Relaxed structures: In2AlTeSe2

Biaxial strain was applied to In2AlTeSe2 in the (001) plane. Positive strain is tensile. Indices refer to the conventional cell of the ordered crystal (Cm). The atoms and the rest of the lattice relaxed, so that the only stress is the imposed one.

In2AlTeSe2 (Cm), -1% biaxial strain in the (001) plane, relaxed in HSE06+D3 (VASP):
{"group": "Cm", "cell": {"a": 20.748, "b": 3.986, "c": 9.055, "beta": 105.24}, "sites": [["Al", "2a", 0.2023, 0.5, 0.3325], ["Al", "2a", 0.3738, 0, 0.3285], ["In", "2a", 0.0345, 0, 0.309], ["In", "2a", 0.1678, 0.5, 0.0262], ["In", "2a", 0.3366, 0, 0.0227], ["In", "2a", 0.4979, 0.5, 0.9914], ["Se", "2a", 0.0416, 0.5, 0.8568], ["Se", "2a", 0.2079, 0, 0.8808], ["Se", "2a", 0.3696, 0.5, 0.8636], ["Se", "2a", 0.4358, 0.5, 0.4481], ["Te", "2a", 0.112, 0.5, 0.4889], ["Te", "2a", 0.278, 0, 0.4708]]}

In2AlTeSe2 (Cm), -1% biaxial strain in the (001) plane, relaxed in rev-vdW-DF2 (VASP):
{"group": "Cm", "cell": {"a": 20.881, "b": 4.015, "c": 8.883, "beta": 105.67}, "sites": [["Al", "2a", 0.2026, 0.5, 0.3365], ["Al", "2a", 0.3749, 0, 0.3361], ["In", "2a", 0.0349, 0, 0.3108], ["In", "2a", 0.1674, 0.5, 0.0225], ["In", "2a", 0.3367, 0, 0.0222], ["In", "2a", 0.4968, 0.5, 0.9844], ["Se", "2a", 0.0401, 0.5, 0.8434], ["Se", "2a", 0.2071, 0, 0.8699], ["Se", "2a", 0.3676, 0.5, 0.8529], ["Se", "2a", 0.4377, 0.5, 0.4605], ["Te", "2a", 0.1131, 0.5, 0.499], ["Te", "2a", 0.2788, 0, 0.4811]]}

In2AlTeSe2 (Cm), -1% biaxial strain in the (001) plane, relaxed in r2SCAN+D3(BJ) (VASP):
{"group": "Cm", "cell": {"a": 20.731, "b": 3.986, "c": 8.936, "beta": 105.52}, "sites": [["Al", "2a", 0.1252, 0.5, 0.6671], ["Al", "2a", 0.2976, 0, 0.6653], ["In", "2a", 0.0028, 0, 0.0126], ["In", "2a", 0.1632, 0.5, 0.9769], ["In", "2a", 0.3325, 0, 0.9753], ["In", "2a", 0.4653, 0.5, 0.6908], ["Se", "2a", 0.0631, 0, 0.5462], ["Se", "2a", 0.1316, 0, 0.1415], ["Se", "2a", 0.2925, 0.5, 0.1239], ["Se", "2a", 0.4594, 0, 0.15], ["Te", "2a", 0.2215, 0.5, 0.5247], ["Te", "2a", 0.3875, 0, 0.5064]]}

In2AlTeSe2 (Cm), -2% biaxial strain in the (001) plane, relaxed in HSE06+D3 (VASP):
{"group": "Cm", "cell": {"a": 20.539, "b": 3.945, "c": 9.112, "beta": 105.11}, "sites": [["Al", "2a", 0.1261, 0.5, 0.6724], ["Al", "2a", 0.2979, 0, 0.6679], ["In", "2a", 0.0021, 0, 0.0082], ["In", "2a", 0.1633, 0.5, 0.9758], ["In", "2a", 0.3323, 0, 0.9721], ["In", "2a", 0.4653, 0.5, 0.693], ["Se", "2a", 0.0636, 0, 0.5521], ["Se", "2a", 0.1309, 0, 0.1366], ["Se", "2a", 0.2924, 0.5, 0.119], ["Se", "2a", 0.4585, 0, 0.1441], ["Te", "2a", 0.2216, 0.5, 0.5287], ["Te", "2a", 0.3881, 0, 0.5109]]}

In2AlTeSe2 (Cm), -2% biaxial strain in the (001) plane, relaxed in rev-vdW-DF2 (VASP):
{"group": "Cm", "cell": {"a": 20.67, "b": 3.975, "c": 8.942, "beta": 105.53}, "sites": [["Al", "2a", 0.1249, 0.5, 0.6649], ["Al", "2a", 0.2976, 0, 0.664], ["In", "2a", 0.0032, 0, 0.0151], ["In", "2a", 0.1633, 0.5, 0.9763], ["In", "2a", 0.3328, 0, 0.9757], ["In", "2a", 0.4647, 0.5, 0.6915], ["Se", "2a", 0.0616, 0, 0.54], ["Se", "2a", 0.133, 0, 0.147], ["Se", "2a", 0.2933, 0.5, 0.1296], ["Se", "2a", 0.46, 0, 0.1574], ["Te", "2a", 0.2208, 0.5, 0.5185], ["Te", "2a", 0.387, 0, 0.5008]]}

In2AlTeSe2 (Cm), -2% biaxial strain in the (001) plane, relaxed in r2SCAN+D3(BJ) (VASP):
{"group": "Cm", "cell": {"a": 20.522, "b": 3.946, "c": 8.991, "beta": 105.38}, "sites": [["Al", "2a", 0.2022, 0.5, 0.3344], ["Al", "2a", 0.3748, 0, 0.3321], ["In", "2a", 0.0349, 0, 0.3071], ["In", "2a", 0.1674, 0.5, 0.0264], ["In", "2a", 0.3368, 0, 0.0245], ["In", "2a", 0.4972, 0.5, 0.9877], ["Se", "2a", 0.0406, 0.5, 0.8489], ["Se", "2a", 0.2072, 0, 0.8764], ["Se", "2a", 0.3679, 0.5, 0.8583], ["Se", "2a", 0.4375, 0.5, 0.4536], ["Te", "2a", 0.1123, 0.5, 0.4939], ["Te", "2a", 0.2789, 0, 0.476]]}

In2AlTeSe2 (Cm), -3% biaxial strain in the (001) plane, relaxed in HSE06+D3 (VASP):
{"group": "Cm", "cell": {"a": 20.329, "b": 3.905, "c": 9.165, "beta": 105.04}, "sites": [["Al", "2a", 0.202, 0.5, 0.3319], ["Al", "2a", 0.3741, 0, 0.327], ["In", "2a", 0.035, 0, 0.3048], ["In", "2a", 0.1675, 0.5, 0.0297], ["In", "2a", 0.3367, 0, 0.0255], ["In", "2a", 0.4978, 0.5, 0.9918], ["Se", "2a", 0.0414, 0.5, 0.8546], ["Se", "2a", 0.2071, 0, 0.8814], ["Se", "2a", 0.3683, 0.5, 0.863], ["Se", "2a", 0.4371, 0.5, 0.4478], ["Te", "2a", 0.1119, 0.5, 0.4895], ["Te", "2a", 0.2789, 0, 0.4722]]}

In2AlTeSe2 (Cm), -3% biaxial strain in the (001) plane, relaxed in rev-vdW-DF2 (VASP):
{"group": "Cm", "cell": {"a": 20.459, "b": 3.934, "c": 9.0, "beta": 105.42}, "sites": [["Al", "2a", 0.1249, 0.5, 0.6658], ["Al", "2a", 0.2978, 0, 0.6644], ["In", "2a", 0.0032, 0, 0.0148], ["In", "2a", 0.1633, 0.5, 0.9747], ["In", "2a", 0.3329, 0, 0.9739], ["In", "2a", 0.4645, 0.5, 0.6937], ["Se", "2a", 0.061, 0, 0.5404], ["Se", "2a", 0.1336, 0, 0.147], ["Se", "2a", 0.2936, 0.5, 0.1292], ["Se", "2a", 0.46, 0, 0.1583], ["Te", "2a", 0.2204, 0.5, 0.5178], ["Te", "2a", 0.3871, 0, 0.5006]]}

In2AlTeSe2 (Cm), -3% biaxial strain in the (001) plane, relaxed in r2SCAN+D3(BJ) (VASP):
{"group": "Cm", "cell": {"a": 20.313, "b": 3.906, "c": 9.047, "beta": 105.3}, "sites": [["Al", "2a", 0.1251, 0.5, 0.6686], ["Al", "2a", 0.2979, 0, 0.6659], ["In", "2a", 0.0028, 0, 0.0121], ["In", "2a", 0.1632, 0.5, 0.974], ["In", "2a", 0.3328, 0, 0.9719], ["In", "2a", 0.4648, 0.5, 0.6951], ["Se", "2a", 0.0618, 0, 0.5465], ["Se", "2a", 0.1328, 0, 0.1419], ["Se", "2a", 0.2933, 0.5, 0.1233], ["Se", "2a", 0.4596, 0, 0.1522], ["Te", "2a", 0.2207, 0.5, 0.5233], ["Te", "2a", 0.3877, 0, 0.5058]]}

In2AlTeSe2 (Cm), -3% biaxial strain in the (001) plane, other dimensions held, relaxed in HSE06+D3 (VASP):
{"group": "Cm", "cell": {"a": 20.329, "b": 3.905, "c": 8.987, "beta": 104.93}, "sites": [["Al", "2a", 0.2019, 0.5, 0.3337], ["Al", "2a", 0.3742, 0, 0.3306], ["In", "2a", 0.0348, 0, 0.3074], ["In", "2a", 0.1674, 0.5, 0.0265], ["In", "2a", 0.3369, 0, 0.0239], ["In", "2a", 0.4978, 0.5, 0.9891], ["Se", "2a", 0.0413, 0.5, 0.8492], ["Se", "2a", 0.2076, 0, 0.8762], ["Se", "2a", 0.3686, 0.5, 0.8581], ["Se", "2a", 0.437, 0.5, 0.4537], ["Te", "2a", 0.1118, 0.5, 0.4942], ["Te", "2a", 0.2784, 0, 0.4767]]}

In2AlTeSe2 (Cm), -3% biaxial strain in the (001) plane, other dimensions held, relaxed in rev-vdW-DF2 (VASP):
{"group": "Cm", "cell": {"a": 20.459, "b": 3.934, "c": 8.805, "beta": 105.39}, "sites": [["Al", "2a", 0.1245, 0.5, 0.662], ["Al", "2a", 0.2978, 0, 0.6635], ["In", "2a", 0.0033, 0, 0.0165], ["In", "2a", 0.163, 0.5, 0.9766], ["In", "2a", 0.3332, 0, 0.978], ["In", "2a", 0.4647, 0.5, 0.6901], ["Se", "2a", 0.0609, 0, 0.5335], ["Se", "2a", 0.1335, 0, 0.1522], ["Se", "2a", 0.2933, 0.5, 0.135], ["Se", "2a", 0.4606, 0, 0.1636], ["Te", "2a", 0.2209, 0.5, 0.514], ["Te", "2a", 0.3867, 0, 0.4958]]}

In2AlTeSe2 (Cm), -3% biaxial strain in the (001) plane, other dimensions held, relaxed in r2SCAN+D3(BJ) (VASP):
{"group": "Cm", "cell": {"a": 20.312, "b": 3.906, "c": 8.861, "beta": 105.22}, "sites": [["Al", "2a", 0.202, 0.5, 0.3352], ["Al", "2a", 0.3752, 0, 0.3351], ["In", "2a", 0.0349, 0, 0.3079], ["In", "2a", 0.167, 0.5, 0.0245], ["In", "2a", 0.3371, 0, 0.0244], ["In", "2a", 0.4971, 0.5, 0.9857], ["Se", "2a", 0.0402, 0.5, 0.8427], ["Se", "2a", 0.2073, 0, 0.8714], ["Se", "2a", 0.3674, 0.5, 0.8533], ["Se", "2a", 0.4382, 0.5, 0.4599], ["Te", "2a", 0.1124, 0.5, 0.4986], ["Te", "2a", 0.2788, 0, 0.4806]]}
